Relaxed structures: LiCuIn2Se4

Biaxial strain was applied to LiCuIn2Se4 in the (001) plane. Positive strain is tensile. The atoms and the rest of the lattice relaxed, so that the only stress is the imposed one.

LiCuIn2Se4 (I-4), relaxed in PBE:
{"group": "I-4", "cell": {"a": 5.929, "c": 11.898}, "sites": [["Cu", "2c", 0, 0.5, 0.25], ["In", "2b", 0, 0, 0.5], ["In", "2d", 0, 0.5, 0.75], ["Li", "2a", 0, 0, 0], ["Se", "8g", 0.2292, 0.258, 0.1285]]}

LiCuIn2Se4 (I-4), -1.2% biaxial strain in the (001) plane, relaxed in PBE:
{"group": "I-4", "cell": {"a": 5.857, "c": 12.065}, "sites": [["Cu", "2c", 0, 0.5, 0.25], ["In", "2b", 0, 0, 0.5], ["In", "2d", 0, 0.5, 0.75], ["Li", "2a", 0, 0, 0], ["Se", "8g", 0.2277, 0.2573, 0.1283]]}

LiCuIn2Se4 (I-4), -2.4% biaxial strain in the (001) plane, relaxed in PBE:
{"group": "I-4", "cell": {"a": 5.786, "c": 12.229}, "sites": [["Cu", "2c", 0, 0.5, 0.25], ["In", "2b", 0, 0, 0.5], ["In", "2d", 0, 0.5, 0.75], ["Li", "2a", 0, 0, 0], ["Se", "8g", 0.2261, 0.2566, 0.1282]]}

LiCuIn2Se4 (I-4), -3.6% biaxial strain in the (001) plane, relaxed in PBE:
{"group": "I-4", "cell": {"a": 5.715, "c": 12.392}, "sites": [["Cu", "2c", 0, 0.5, 0.25], ["In", "2b", 0, 0, 0.5], ["In", "2d", 0, 0.5, 0.75], ["Li", "2a", 0, 0, 0], ["Se", "8g", 0.2246, 0.2559, 0.128]]}

LiCuIn2Se4 (I-4), -3.6% biaxial strain in the (001) plane, other dimensions held, relaxed in PBE:
{"group": "I-4", "cell": {"a": 5.715, "c": 11.898}, "sites": [["Cu", "2c", 0, 0.5, 0.25], ["In", "2b", 0, 0, 0.5], ["In", "2d", 0, 0.5, 0.75], ["Li", "2a", 0, 0, 0], ["Se", "8g", 0.2224, 0.2539, 0.127]]}
